Computed properties of Ca2Pt3Sn (R-3m)

The starting structure is a calculated one from the Alexandria database (agm002259862).

Our DFT code relaxed the cell in r2SCAN, with our DFT code's soft PAW datasets, plane waves to 500 eV, Gaussian smearing of 0.1 eV. A copy was also relaxed with PBEsol (our DFT code).

Computing times, on virtual CPUs of a shared Intel Xeon server
Method | k-points | One run
r2SCAN (our DFT code) | 8×8×8 | 62 s on 1 CPU
PBEsol (our DFT code) | 8×8×8 | 37 s on 1 CPU
MS2 (VASP) | 8×8×8 | not given
HSE06 (our DFT code) | 7×7×7 | 56 s on 6 CPUs
HISS+SOC (our DFT code) | 7×7×7 | 4.6 min on 16 CPUs
One run is the wall time to compute the 6-atom cell from scratch, at fixed geometry with those k-points, plus any analysis of its bands, orbitals and charges, which differs between methods.

The plasma energy is the unscreened one, from the bands' slopes on the Fermi surface, which was sampled on a fine grid of its own, and not on the k-mesh. It is not the plasmon's energy, which is shifted by transitions between bands. Among metals that have been measured, Drude fits to optical data mostly come within 10% of such values for simple and noble metals. They are up to about 40% lower for transition metals and their compounds, and lower still for strongly correlated ones. The mean over directions is a root mean square, and can be far from the value in any one direction: here the values in the basal plane and along c differ by a factor of up to 1.7. Spin-orbit coupling can matter with Pt: in tests on metals with 5d elements, it lowered the plasma energy by 5% typically and 17% at most. The resistivity is only the part that phonons cause in a perfect, ordered crystal, by the Boltzmann equation with harmonic phonons and no thermal expansion. In tests, half of 74 compounds measured 1.1 to 2 times r2SCAN's value, or 1.2 to 2.1 times PBEsol's, in part from their defects. A quarter measured more, carbides often several times as much, and a few about a third less than was computed. Spin-orbit coupling is left out, and can matter with Pt: in tests with Ta, W, Re, Ir and Pt, leaving it out put the resistivity 4 to 36% low. The mean over directions is the inverse of the mean conductivity, and is near a polycrystal's value.

The crystal is trigonal, R-3m (No. 166, hexagonal axes), with a = 5.658 Å, c = 12.931 Å. Its sites are Ca 6c (0, 0, 0.3761); Sn 3a (0, 0, 0); Pt 9d (0, 1/2, 1/2).

At 0 K, r2SCAN finds no imaginary vibration in a supercell of 48 atoms.

Formation energy (eV/atom): r2SCAN gives −0.975, PBEsol gives −0.905
Volume per atom (Å³): r2SCAN gives 19.91, PBEsol gives 19.52
Resistivity from phonons at 300 K (mean over directions), in μΩ cm: r2SCAN gives 16.8, PBEsol gives 15.4
Drude plasma energy (mean over directions), in eV: r2SCAN gives 5.10, PBEsol gives 5.06

It has no band gap in r2SCAN. It has none in HSE06 or HISS+SOC either.